Relaxed structures: B3NP2

In B3NP2, every P atom was replaced by As or Sb. Each began in the structure of B3NP2, and the atoms and the lattice relaxed within its symmetry.

B3NAs2 (P3m1), unstable to distortion according to a learned potential, relaxed in PBE (VASP):
{"group": "P3m1", "cell": {"a": 3.172, "c": 15.658}, "sites": [["As", "1b", "1/3", "2/3", 0.4588], ["As", "1c", "2/3", "1/3", 0.2776], ["As", "1c", "2/3", "1/3", 0.6395], ["As", "1c", "2/3", "1/3", 0.9584], ["B", "1b", "1/3", "2/3", 0.0112], ["B", "1b", "1/3", "2/3", 0.3263], ["B", "1b", "1/3", "2/3", 0.6927], ["B", "1c", "2/3", "1/3", 0.1448], ["B", "1c", "2/3", "1/3", 0.5077], ["B", "1c", "2/3", "1/3", 0.8265], ["N", "1b", "1/3", "2/3", 0.1127], ["N", "1b", "1/3", "2/3", 0.7938]]}

B3NSb2 (P3m1), unstable to distortion according to a learned potential, relaxed in PBE (VASP):
{"group": "P3m1", "cell": {"a": 3.467, "c": 16.873}, "sites": [["B", "1b", "1/3", "2/3", 0.0175], ["B", "1b", "1/3", "2/3", 0.3241], ["B", "1b", "1/3", "2/3", 0.7028], ["B", "1c", "2/3", "1/3", 0.1377], ["B", "1c", "2/3", "1/3", 0.5098], ["B", "1c", "2/3", "1/3", 0.8235], ["N", "1b", "1/3", "2/3", 0.1089], ["N", "1b", "1/3", "2/3", 0.7937], ["Sb", "1b", "1/3", "2/3", 0.4581], ["Sb", "1c", "2/3", "1/3", 0.2728], ["Sb", "1c", "2/3", "1/3", 0.6431], ["Sb", "1c", "2/3", "1/3", 0.958]]}

B3NAs2 (P3m1), held on the lattice of B3NP2, relaxed in PBE (VASP):
{"group": "P3m1", "cell": {"a": 3.016, "c": 15.026}, "sites": [["As", "1b", "1/3", "2/3", 0.4577], ["As", "1c", "2/3", "1/3", 0.2763], ["As", "1c", "2/3", "1/3", 0.6384], ["As", "1c", "2/3", "1/3", 0.9571], ["B", "1b", "1/3", "2/3", 0.0119], ["B", "1b", "1/3", "2/3", 0.3272], ["B", "1b", "1/3", "2/3", 0.6931], ["B", "1c", "2/3", "1/3", 0.1441], ["B", "1c", "2/3", "1/3", 0.5084], ["B", "1c", "2/3", "1/3", 0.8254], ["N", "1b", "1/3", "2/3", 0.1146], ["N", "1b", "1/3", "2/3", 0.7958]]}
